Crystal record: Ta3V8W (R3m)

The starting structure is that of TaV2 (Fd-3m), with 1/4 of the Ta replaced by W in one ordered arrangement.

Structure relaxed by PBE in the program VASP. Also run on that structure: LAK (VASP). Relaxed separately: the machine-learned potential PET-OMat-S.

Computing times, on virtual CPUs of a shared server
Method | k-points | One run
PBE (VASP) | 7×7×7 | 3.1 min on 8 CPUs
LAK (VASP) | 7×7×7 | 12 min on 8 CPUs
PET-OMat-S | n/a | under 1 s on 1 CPU
One run is the wall time to compute the 12-atom cell from scratch, at fixed geometry with those k-points, plus any analysis of its bands, orbitals and charges, which differs between methods.

The density of states is a broadened average over interpolated bands, and can be 20% or more from the value at the Fermi level itself. The orbitals' densities at the program's own Fermi level add up to more than the PBE density of states. Two such values in three are over 10% too low, and some by half. A review of the runs doubts the density of states, as the average over energy may be centred away from the program's own Fermi level.

Trigonal, R3m (No. 160, hexagonal axes), with a = 5.017 Å, c = 24.619 Å
V 3a (0, 0, 0.3123), 9b (0.3339, 0.1669, 0.2299), 3a (0, 0, 0.8128), 9b (0.5002, 0.0004, 0.0618)
Ta 3a (0, 0, 0.9994), 3a (0, 0, 0.5007), 3a (0, 0, 0.1250)
W 3a (0, 0, 0.6249)

At 0 K, PET-OMat-S finds no imaginary vibration in a supercell of 48 atoms.

Formation energy (eV/atom): PBE gives −0.113, PET-OMat-S gives −0.121
Volume per atom (Å³): PBE gives 14.91, PET-OMat-S gives 14.93
Bulk modulus (GPa): PET-OMat-S gives 199
Density of states within 0.4 eV of E_F (states/eV per atom): PBE gives 0.82, LAK gives 0.73

It has no band gap in PBE, and the states at the Fermi level are mainly V d.